Relaxed structures: Y3Sc2In2N7

In Y3Sc2In2N7, every In atom was replaced by Al or Ga. Each began in the structure of Y3Sc2In2N7, and the atoms and the lattice relaxed within its symmetry.

Y3Sc2In2N7 (I4/mmm), relaxed in r2SCAN (VASP):
{"group": "I4/mmm", "cell": {"a": 3.362, "c": 32.911}, "sites": [["In", "4e", 0, 0, 0.0726], ["N", "2a", 0, 0, 0], ["N", "4e", 0, 0, 0.1413], ["N", "4e", 0, 0, 0.2889], ["N", "4e", 0, 0, 0.4267], ["Sc", "4e", 0, 0, 0.3595], ["Y", "2b", 0, 0, 0.5], ["Y", "4e", 0, 0, 0.2119]]}

Y3Sc2In2N7 (I4/mmm), relaxed in PBEsol (VASP):
{"group": "I4/mmm", "cell": {"a": 3.339, "c": 32.712}, "sites": [["In", "4e", 0, 0, 0.0727], ["N", "2a", 0, 0, 0], ["N", "4e", 0, 0, 0.1418], ["N", "4e", 0, 0, 0.2888], ["N", "4e", 0, 0, 0.4265], ["Sc", "4e", 0, 0, 0.3591], ["Y", "2b", 0, 0, 0.5], ["Y", "4e", 0, 0, 0.2121]]}

Y3Sc2Al2N7 (I4/mmm), unstable to distortion according to a learned potential, relaxed in r2SCAN (VASP):
{"group": "I4/mmm", "cell": {"a": 3.297, "c": 31.667}, "sites": [["Al", "4e", 0, 0, 0.071], ["N", "2a", 0, 0, 0], ["N", "4e", 0, 0, 0.1335], ["N", "4e", 0, 0, 0.29], ["N", "4e", 0, 0, 0.4289], ["Sc", "4e", 0, 0, 0.3642], ["Y", "2b", 0, 0, 0.5], ["Y", "4e", 0, 0, 0.2099]]}

Y3Sc2Al2N7 (I4/mmm), unstable to distortion according to a learned potential, relaxed in PBEsol (VASP):
{"group": "I4/mmm", "cell": {"a": 3.275, "c": 31.51}, "sites": [["Al", "4e", 0, 0, 0.0711], ["N", "2a", 0, 0, 0], ["N", "4e", 0, 0, 0.1343], ["N", "4e", 0, 0, 0.2898], ["N", "4e", 0, 0, 0.4287], ["Sc", "4e", 0, 0, 0.3635], ["Y", "2b", 0, 0, 0.5], ["Y", "4e", 0, 0, 0.2102]]}

Y3Sc2Ga2N7 (I4/mmm), unstable to distortion according to a learned potential, relaxed in r2SCAN (VASP):
{"group": "I4/mmm", "cell": {"a": 3.322, "c": 31.891}, "sites": [["Ga", "4e", 0, 0, 0.0715], ["N", "2a", 0, 0, 0], ["N", "4e", 0, 0, 0.1358], ["N", "4e", 0, 0, 0.2896], ["N", "4e", 0, 0, 0.4283], ["Sc", "4e", 0, 0, 0.3635], ["Y", "2b", 0, 0, 0.5], ["Y", "4e", 0, 0, 0.2105]]}

Y3Sc2Ga2N7 (I4/mmm), unstable to distortion according to a learned potential, relaxed in PBEsol (VASP):
{"group": "I4/mmm", "cell": {"a": 3.3, "c": 31.713}, "sites": [["Ga", "4e", 0, 0, 0.0716], ["N", "2a", 0, 0, 0], ["N", "4e", 0, 0, 0.1364], ["N", "4e", 0, 0, 0.2895], ["N", "4e", 0, 0, 0.4281], ["Sc", "4e", 0, 0, 0.3629], ["Y", "2b", 0, 0, 0.5], ["Y", "4e", 0, 0, 0.2107]]}

Y3Sc2Ga2N7 (I4/mmm), held on the lattice of Y3Sc2In2N7, relaxed in r2SCAN (VASP):
{"group": "I4/mmm", "cell": {"a": 3.362, "c": 32.912}, "sites": [["Ga", "4e", 0, 0, 0.0721], ["N", "2a", 0, 0, 0], ["N", "4e", 0, 0, 0.1353], ["N", "4e", 0, 0, 0.2903], ["N", "4e", 0, 0, 0.4284], ["Sc", "4e", 0, 0, 0.3645], ["Y", "2b", 0, 0, 0.5], ["Y", "4e", 0, 0, 0.2099]]}

Y3Sc2Ga2N7 (I4/mmm), held on the lattice of Y3Sc2In2N7, relaxed in PBEsol (VASP):
{"group": "I4/mmm", "cell": {"a": 3.339, "c": 32.711}, "sites": [["Ga", "4e", 0, 0, 0.0723], ["N", "2a", 0, 0, 0], ["N", "4e", 0, 0, 0.1362], ["N", "4e", 0, 0, 0.29], ["N", "4e", 0, 0, 0.4281], ["Sc", "4e", 0, 0, 0.3638], ["Y", "2b", 0, 0, 0.5], ["Y", "4e", 0, 0, 0.2102]]}
